In5As3Sb2 (I-4m2)

The starting structure is that of InAs (F-43m), with 2/5 of the As replaced by Sb in one ordered arrangement.

Method
VASP relaxed the cell in PBEsol, with PBE PAW potentials (As, In_d, Sb), a 450 eV cutoff, Gaussian smearing of 0.02 eV. A copy was also relaxed with the machine-learned potential MACE-MPA-0.

Computing times, on virtual CPUs of a shared server
Method | k-points | One run
PBEsol (VASP) | 6×6×6 | 4 min on 1 CPU
MACE-MPA-0 | n/a | under 1 s on 1 CPU
One run is the wall time to compute the 10-atom cell from scratch, at fixed geometry with those k-points, plus any analysis of its bands, orbitals and charges, which differs between methods.

Properties
Property | PBEsol | MACE-MPA-0
Formation energy (eV/atom) | −0.128 | −0.183
Volume per atom (Å³) | 30.72 | 32.20
Bulk modulus (GPa) | 50 | 46
Highest TO phonon at Γ (cm⁻¹) | 209 | 203

It has no band gap in PBEsol.

Experiment
The measured band gap is 0.12 eV at 13 K (quoted by Lin et al., 2015; on samples of about this composition whose sites are disordered), while PBEsol gives 0.00 eV.

Stability
At 0 K, PBEsol finds no imaginary vibration at the zone centre.

Structure
The crystal is tetragonal (I-4m2). Its primitive cell in extended XYZ format, in Å:
10
Lattice="0 -4.4407 0 -4.4407 0 0 2.2203 -2.2203 -15.5803" pbc="T T T"
As 0 0 0
As -2.22 -2.22 -2.938
As 0 -4.441 -12.642
In 0 -2.22 -1.467
In -2.22 -4.441 -4.411
In 0 -2.22 -7.79
In -2.22 -4.441 -11.169
In 0 -2.22 -14.114
Sb 0 -4.441 -6.103
Sb -2.22 -2.22 -9.478